Orthorhombic CuCo7V4O16 from first principles

The starting structure is that of Co9Cu3O16 (C222), with the Co on one of its sites replaced by V, and the Cu on one of its sites replaced by Co.

Method
VASP relaxed the atoms and the lattice in PBE+U, with PBE PAW potentials (O, V_pv, Co, Cu), a 520 eV cutoff, Gaussian smearing of 0.05 eV, U = 3.25 eV on V d, U = 3.32 eV on Co d and 4×4×3 k-points along the computed cell's own vectors. r2SCAN was run once at that geometry, with no U, from the same starting spins. The spins are collinear and spin–orbit coupling is left out, so no moment has an orbital part. An atom's moment is the part within a sphere round it, so the atoms' moments needn't add up to the cell's. In a test, such moments on V to Ni lay typically 0.2 to 0.4 μB from measured ordered moments. In a test, a search of spin orders like the one below ended with antiparallel spins for three in four known antiferromagnets, and with parallel ones for seven in eight ferromagnets.

Computing times, on virtual CPUs of a shared server
Method | k-points | Work | Runs | Total CPU time
PBE+U (VASP) | 4×4×3 | 1 cell of 28 atoms, relaxed | 32 | 67 h
r2SCAN (VASP) | 4×4×3 | 1 cell of 28 atoms, fixed geometry | 1 | 3.2 h
A total includes any relaxation, mostly from another method's geometry, and further runs for band edges, spin states, other properties or references, whose cells and meshes can differ.

The PBE+U formation energy is against the pure elements, each relaxed by the same method but with no U on V or Co. It includes the fitted corrections of Wang et al. (2021) that the Materials Project uses: −0.687 eV for each O, −1.700 eV for each V and −1.638 eV for each Co. In a test on known compounds, such values lay typically 0.05 eV per atom from measured enthalpies, and over 0.18 in one case of ten. It doesn't show whether the crystal is stable against other compounds.

Structure
The crystal is orthorhombic, Pmm2 (No. 25), with a = 6.027 Å, b = 6.062 Å, c = 8.395 Å. These and the sites are of the conventional cell, and the computed one has 28 atoms.

Element | Site | Position | Spin moment in PBE+U (μB) | Spin moment in r2SCAN (μB)
O | 2g | 0, 0.2629, 0.1521 | −0.13 | −0.15
O | 2h | 1/2, 0.2635, 0.1232 | −0.14 | −0.13
O | 2f | 0.2666, 1/2, 0.8848 | 0.05 | 0.09
O | 2e | 0.2545, 0, 0.8481 | 0.10 | 0.13
O | 2h | 1/2, 0.2148, 0.6140 | 0.02 | 0.01
O | 2g | 0, 0.2237, 0.6108 | 0.01 | 0.02
O | 2e | 0.2213, 0, 0.3888 | 0.03 | 0.05
O | 2f | 0.2178, 1/2, 0.3812 | −0.08 | −0.10
V | 2e | 0.2515, 0, 0.6342 | −1.08 | −1.12
V | 2g | 0, 0.2527, 0.3660 | 1.08 | 1.08
Co | 2f | 0.2734, 1/2, 0.1217 | −2.86 | −2.80
Co | 2h | 1/2, 0.2569, 0.8698 | 2.70 | 2.67
Co | 1d | 1/2, 1/2, 0.4993 | −2.68 | −2.62
Co | 1c | 1/2, 0, 0.2501 | 2.63 | 2.54
Co | 1b | 0, 1/2, 0.7563 | 2.67 | 2.61
Cu | 1a | 0, 0, 0.0049 | −0.06 | −0.07

Results
Property | Method and value
Net spin moment of the 28-atom cell | PBE+U gives 2.00 μB, r2SCAN gives 2.00 μB
Formation energy | PBE+U gives −1.761 eV/atom
Volume | PBE+U gives 10.95 Å³ per atom

In PBE+U the state given has antiparallel spins that don't cancel, and a gap at the computed k-points. Its spins started with sizes of 3 μB on V and 4 μB on Co. The crystal was first relaxed from a start with parallel spins, and two other patterns of signs were then tried at that geometry. The lower lay 9 meV per atom of Co or V below the first state, so it was relaxed in its turn and is the one given. The first had parallel spins, with a net moment of 25.98 μB for this cell. So small a difference leaves the true order open. The relaxation kept the symmetry of the atoms and their starting spins. Any distortions of under 0.02 Å were then averaged out. The crystal started in the space group C222 and ended in Pmm2. That change may belong to this one state at 0 K, and need not be seen in a sample.